Relaxed structures: Bi3NbO7

One point defect at a time was put into Bi3NbO7: O vacancy (site 3 of 5); Nb vacancy; Bi-on-Nb antisite. The perfect cell has 44 atoms. Its lattice was held, and the atoms relaxed.

Bi3NbO7 (C2221), relaxed in r2SCAN+D3(BJ):
{"group": "C222_1", "cell": {"a": 7.843, "b": 10.873, "c": 7.594}, "sites": [["Bi", "4a", 0.0473, 0, 0.5], ["Bi", "8c", 0.2375, 0.2574, 0.2589], ["Nb", "4a", 0.0064, 0.5, 0.5], ["O", "4b", 0, 0.1355, 0.75], ["O", "4b", 0, 0.1374, 0.25], ["O", "4b", 0, 0.4449, 0.25], ["O", "8c", 0.1612, 0.3702, 0.554], ["O", "8c", 0.2042, 0.3846, 0.9622]]}

A neutral O vacancy (site 3 of 5) in Bi3NbO7 (C2221), 44-atom cell, relaxed in r2SCAN:
43
Lattice="7.8802 0 0 -3.9401 -5.458 -7.6121 3.9401 5.458 -7.6121" pbc="T T T"
Bi 7.516 0.012 -15.074
O 3.932 -0.566 -13.31
O 5.231 1.427 -11.788
O 2.361 1.309 -11.67
Nb 4.016 -0.011 -11.418
Bi 0.423 -0.01 -11.249
O 2.362 -1.236 -11.052
O 5.246 -1.403 -11.031
Bi 5.633 2.718 -9.569
O 3.94 -3.828 -9.515
Bi -1.921 -2.843 -9.484
Bi 1.921 -2.843 -9.546
O 0 -1.463 -9.515
O 3.94 0.6 -9.515
O 7.88 1.29 -9.515
Bi 2.247 2.718 -9.462
O 2.634 -1.403 -7.999
O 5.518 -1.236 -7.978
O 6.547 4.094 -7.988
O 9.499 4.219 -7.897
Bi 7.458 -0.01 -7.781
Nb 3.864 -0.011 -7.612
Nb 7.829 5.436 -7.622
O 5.519 1.309 -7.36
O 1.635 -4.199 -7.287
O -1.189 -3.993 -7.217
O 2.649 1.427 -7.242
O 4.001 -4.034 -5.834
Bi 5.951 2.77 -5.776
O 3.878 3.882 -5.847
Bi 2.072 -2.668 -5.741
O 3.948 -0.566 -5.721
Bi 9.749 2.79 -5.677
Bi 5.869 -2.688 -5.643
O 0.062 -1.576 -5.571
O 7.82 1.424 -5.584
O 5.13 1.465 -4.201
O 2.305 1.259 -4.132
Bi 0.364 0.012 -3.956
Nb 3.991 -0.022 -3.796
O 2.321 -1.239 -3.521
O 5.274 -1.364 -3.43
O 3.94 0.559 -1.903

A neutral O vacancy (site 3 of 5) in Bi3NbO7 (C2221), 44-atom cell, relaxed in PBEsol:
43
Lattice="7.8548 0 0 -3.9274 -5.4263 -7.5861 3.9274 5.4263 -7.5861" pbc="T T T"
Bi 7.492 0.004 -15.075
O 3.925 -0.567 -13.275
O 5.209 1.424 -11.759
O 2.348 1.307 -11.619
Nb 3.992 -0.006 -11.381
Bi 0.404 0.013 -11.268
O 2.344 -1.235 -11.069
O 5.205 -1.409 -10.986
O 3.927 -3.986 -9.483
Bi 1.879 -2.851 -9.531
O 0 -1.503 -9.483
O 3.927 0.605 -9.483
O 7.855 1.35 -9.483
Bi 5.636 2.655 -9.536
Bi -1.879 -2.851 -9.434
Bi 2.219 2.655 -9.429
O 2.65 -1.409 -7.98
O 6.547 4.058 -7.983
O 5.511 -1.235 -7.896
O 9.461 4.192 -7.864
Bi 7.451 0.013 -7.698
Nb 3.862 -0.006 -7.584
Nb 7.804 5.413 -7.599
O 1.613 -4.144 -7.311
O 5.507 1.307 -7.346
O -1.23 -3.981 -7.2
O 2.646 1.424 -7.207
O 3.968 -4.007 -5.791
Bi 2.067 -2.621 -5.744
O 3.93 -0.567 -5.691
Bi 5.954 2.8 -5.743
O 3.893 3.873 -5.738
Bi 5.828 -2.627 -5.636
O 0.034 -1.553 -5.641
O 7.815 1.42 -5.588
Bi 9.716 2.805 -5.635
O 5.158 1.445 -4.18
O 2.315 1.282 -4.068
Bi 0.363 0.004 -3.891
Nb 3.978 -0.014 -3.78
O 2.322 -1.235 -3.515
O 5.235 -1.368 -3.396
O 3.927 0.622 -1.897

A neutral O vacancy (site 3 of 5) in Bi3NbO7 (C2221), 44-atom cell, relaxed in r2SCAN+D3(BJ):
43
Lattice="7.8426 0 0 -3.9213 -5.4366 -7.5936 3.9213 5.4366 -7.5936" pbc="T T T"
Bi 7.491 0.008 -15.055
O 3.913 -0.567 -13.281
O 5.215 1.419 -11.764
O 2.346 1.307 -11.641
Nb 3.994 -0.01 -11.391
Bi 0.406 -0.005 -11.236
O 5.221 -1.402 -11.003
O 2.345 -1.233 -11.038
O 3.921 -3.856 -9.492
Bi -1.901 -2.841 -9.455
Bi 1.901 -2.841 -9.529
O 0 -1.466 -9.492
O 3.921 0.602 -9.492
O 7.843 1.294 -9.492
Bi 5.606 2.698 -9.544
Bi 2.237 2.698 -9.44
O 2.622 -1.402 -7.981
O 6.504 4.085 -7.976
O 5.498 -1.233 -7.946
O 9.451 4.201 -7.879
Bi 7.437 -0.005 -7.748
Nb 3.848 -0.01 -7.593
Nb 7.793 5.418 -7.604
O 1.63 -4.175 -7.281
O 5.496 1.307 -7.343
O -1.19 -3.97 -7.199
O 2.628 1.419 -7.219
O 3.984 -4.029 -5.823
Bi 5.928 2.776 -5.759
O 3.863 3.86 -5.818
Bi 2.068 -2.649 -5.734
O 3.93 -0.567 -5.703
Bi 9.696 2.787 -5.656
Bi 5.836 -2.661 -5.632
O 0.059 -1.577 -5.572
O 7.78 1.407 -5.568
O 5.112 1.467 -4.191
O 2.291 1.261 -4.109
Bi 0.351 0.008 -3.929
Nb 3.971 -0.018 -3.786
O 2.313 -1.235 -3.511
O 5.26 -1.351 -3.415
O 3.921 0.579 -1.898

A neutral Nb vacancy in Bi3NbO7 (C2221), 44-atom cell, spin-polarized, relaxed in r2SCAN:
{"group": "C2", "cell": {"a": 18.733, "b": 7.88, "c": 10.916, "beta": 125.64}, "sites": [["Bi", "2a", 0, 0.2508, 0], ["Bi", "2b", 0, 0.7019, 0.5], ["Bi", "4c", 0.1074, 0.5214, 0.87], ["Bi", "4c", 0.1185, 0.0058, 0.3576], ["Bi", "4c", 0.1216, 0.9772, 0.893], ["Bi", "4c", 0.1284, 0.4863, 0.3843], ["Bi", "4c", 0.2493, 0.8109, 0.7468], ["Nb", "2b", 0, 0.2326, 0.5], ["Nb", "4c", 0.2425, 0.2517, 0.7616], ["O", "4c", 0.0062, 0.0086, 0.1353], ["O", "4c", 0.0143, 0.5099, 0.1599], ["O", "4c", 0.0214, 0.4557, 0.634], ["O", "4c", 0.026, 0.0834, 0.6531], ["O", "4c", 0.1055, 0.7487, 0.7634], ["O", "4c", 0.1156, 0.7469, 0.4629], ["O", "4c", 0.1245, 0.2565, 0.5679], ["O", "4c", 0.1339, 0.3091, 0.0072], ["O", "4c", 0.1392, 0.2473, 0.2738], ["O", "4c", 0.1446, 0.7138, 0.0337], ["O", "4c", 0.2061, 0.8973, 0.3054], ["O", "4c", 0.2094, 0.4219, 0.8506], ["O", "4c", 0.2097, 0.0372, 0.8152], ["O", "4c", 0.2246, 0.5462, 0.332]]}

A neutral Nb vacancy in Bi3NbO7 (C2221), 44-atom cell, spin-polarized, relaxed in PBEsol:
{"group": "C2", "cell": {"a": 18.654, "b": 7.855, "c": 10.853, "beta": 125.58}, "sites": [["Bi", "2a", 0, 0.2544, 0], ["Bi", "2b", 0, 0.7039, 0.5], ["Bi", "4c", 0.108, 0.5207, 0.8716], ["Bi", "4c", 0.1186, 0.0093, 0.3631], ["Bi", "4c", 0.1219, 0.9807, 0.8963], ["Bi", "4c", 0.1298, 0.4821, 0.3887], ["Bi", "4c", 0.2455, 0.8074, 0.7427], ["Nb", "2b", 0, 0.234, 0.5], ["Nb", "4c", 0.2436, 0.2514, 0.7604], ["O", "4c", 0.0069, 0.0093, 0.1357], ["O", "4c", 0.0149, 0.5063, 0.1593], ["O", "4c", 0.0212, 0.4558, 0.6334], ["O", "4c", 0.0273, 0.0832, 0.6543], ["O", "4c", 0.107, 0.7493, 0.765], ["O", "4c", 0.1191, 0.7494, 0.4741], ["O", "4c", 0.124, 0.256, 0.5634], ["O", "4c", 0.1342, 0.3014, 0.0036], ["O", "4c", 0.1417, 0.2474, 0.2775], ["O", "4c", 0.143, 0.7154, 0.0372], ["O", "4c", 0.2091, 0.897, 0.3154], ["O", "4c", 0.2103, 0.0394, 0.8166], ["O", "4c", 0.2107, 0.425, 0.8474], ["O", "4c", 0.2291, 0.5454, 0.3403]]}

A neutral Nb vacancy in Bi3NbO7 (C2221), 44-atom cell, spin-polarized, relaxed in r2SCAN+D3(BJ):
{"group": "C2", "cell": {"a": 18.678, "b": 7.843, "c": 10.873, "beta": 125.6}, "sites": [["Bi", "2a", 0, 0.2513, 0], ["Bi", "2b", 0, 0.704, 0.5], ["Bi", "4c", 0.1073, 0.5217, 0.8705], ["Bi", "4c", 0.1184, 0.0069, 0.3594], ["Bi", "4c", 0.1219, 0.9789, 0.895], ["Bi", "4c", 0.1291, 0.4852, 0.3857], ["Bi", "4c", 0.2482, 0.8083, 0.746], ["Nb", "2b", 0, 0.2331, 0.5], ["Nb", "4c", 0.2429, 0.2514, 0.7612], ["O", "4c", 0.0066, 0.0075, 0.1354], ["O", "4c", 0.0148, 0.5109, 0.1601], ["O", "4c", 0.0214, 0.4562, 0.634], ["O", "4c", 0.0266, 0.083, 0.654], ["O", "4c", 0.106, 0.7494, 0.7645], ["O", "4c", 0.117, 0.7481, 0.467], ["O", "4c", 0.1244, 0.2555, 0.5662], ["O", "4c", 0.1336, 0.3071, 0.0054], ["O", "4c", 0.1395, 0.2473, 0.2736], ["O", "4c", 0.1437, 0.7142, 0.0351], ["O", "4c", 0.207, 0.8976, 0.3087], ["O", "4c", 0.2094, 0.4229, 0.8494], ["O", "4c", 0.2103, 0.0369, 0.8167], ["O", "4c", 0.2261, 0.545, 0.3346]]}

A neutral Bi-on-Nb antisite in Bi3NbO7 (C2221), 44-atom cell, relaxed in r2SCAN:
{"group": "C2", "cell": {"a": 18.733, "b": 7.88, "c": 10.916, "beta": 125.64}, "sites": [["Bi", "2a", 0, 0.2138, 0], ["Bi", "2a", 0, 0.7487, 0], ["Bi", "2b", 0, 0.7057, 0.5], ["Bi", "4c", 0.1192, 0.5184, 0.8768], ["Bi", "4c", 0.1226, 0.0075, 0.3851], ["Bi", "4c", 0.1278, 0.4887, 0.3866], ["Bi", "4c", 0.1301, 0.9875, 0.8813], ["Bi", "4c", 0.2395, 0.2978, 0.2424], ["Nb", "2b", 0, 0.2472, 0.5], ["Nb", "4c", 0.2486, 0.2569, 0.7494], ["O", "4c", 0.0186, 0.957, 0.1397], ["O", "4c", 0.0196, 0.4544, 0.6332], ["O", "4c", 0.0223, 0.5623, 0.1542], ["O", "4c", 0.0259, 0.0928, 0.6566], ["O", "4c", 0.1156, 0.7496, 0.4683], ["O", "4c", 0.1185, 0.758, 0.7616], ["O", "4c", 0.1251, 0.2482, 0.5713], ["O", "4c", 0.126, 0.2493, 0.2611], ["O", "4c", 0.1268, 0.2642, 0.0026], ["O", "4c", 0.1279, 0.7469, 0.062], ["O", "4c", 0.2204, 0.9031, 0.3512], ["O", "4c", 0.2236, 0.4126, 0.8502], ["O", "4c", 0.2284, 0.5426, 0.3445], ["O", "4c", 0.2317, 0.0445, 0.8437]]}

A neutral Bi-on-Nb antisite in Bi3NbO7 (C2221), 44-atom cell, relaxed in PBEsol:
{"group": "C2", "cell": {"a": 18.654, "b": 7.855, "c": 10.853, "beta": 125.58}, "sites": [["Bi", "2a", 0, 0.219, 0], ["Bi", "2a", 0, 0.7498, 0], ["Bi", "2b", 0, 0.7039, 0.5], ["Bi", "4c", 0.1195, 0.5161, 0.8793], ["Bi", "4c", 0.123, 0.0136, 0.3875], ["Bi", "4c", 0.1296, 0.9897, 0.8876], ["Bi", "4c", 0.1305, 0.4838, 0.3906], ["Bi", "4c", 0.2492, 0.2966, 0.249], ["Nb", "2b", 0, 0.2468, 0.5], ["Nb", "4c", 0.2484, 0.2567, 0.7485], ["O", "4c", 0.0165, 0.9594, 0.1386], ["O", "4c", 0.0183, 0.4545, 0.6331], ["O", "4c", 0.0229, 0.5621, 0.1553], ["O", "4c", 0.0273, 0.0922, 0.6572], ["O", "4c", 0.122, 0.7556, 0.7618], ["O", "4c", 0.1245, 0.7481, 0.4891], ["O", "4c", 0.1246, 0.2503, 0.5662], ["O", "4c", 0.1248, 0.2559, 0.9928], ["O", "4c", 0.1274, 0.2472, 0.2652], ["O", "4c", 0.1292, 0.7473, 0.0634], ["O", "4c", 0.2212, 0.9037, 0.3542], ["O", "4c", 0.223, 0.4166, 0.8474], ["O", "4c", 0.2309, 0.0477, 0.8433], ["O", "4c", 0.2335, 0.5431, 0.3516]]}

A neutral Bi-on-Nb antisite in Bi3NbO7 (C2221), 44-atom cell, relaxed in r2SCAN+D3(BJ):
{"group": "C2", "cell": {"a": 18.678, "b": 7.843, "c": 10.873, "beta": 125.6}, "sites": [["Bi", "2a", 0, 0.2158, 0], ["Bi", "2a", 0, 0.7491, 0], ["Bi", "2b", 0, 0.7072, 0.5], ["Bi", "4c", 0.1193, 0.5183, 0.8773], ["Bi", "4c", 0.1225, 0.0091, 0.3858], ["Bi", "4c", 0.1282, 0.488, 0.3878], ["Bi", "4c", 0.1303, 0.9873, 0.8832], ["Bi", "4c", 0.2405, 0.296, 0.2429], ["Nb", "2b", 0, 0.2471, 0.5], ["Nb", "4c", 0.2487, 0.2567, 0.7494], ["O", "4c", 0.0183, 0.9578, 0.1396], ["O", "4c", 0.0192, 0.4547, 0.6332], ["O", "4c", 0.0228, 0.5614, 0.1541], ["O", "4c", 0.0261, 0.0919, 0.6569], ["O", "4c", 0.1161, 0.7493, 0.4692], ["O", "4c", 0.1194, 0.7573, 0.7617], ["O", "4c", 0.1251, 0.2484, 0.5706], ["O", "4c", 0.1263, 0.249, 0.261], ["O", "4c", 0.1273, 0.2618, 0.002], ["O", "4c", 0.128, 0.7479, 0.0615], ["O", "4c", 0.2205, 0.9041, 0.3516], ["O", "4c", 0.2235, 0.4143, 0.85], ["O", "4c", 0.229, 0.5427, 0.3453], ["O", "4c", 0.232, 0.0445, 0.8445]]}
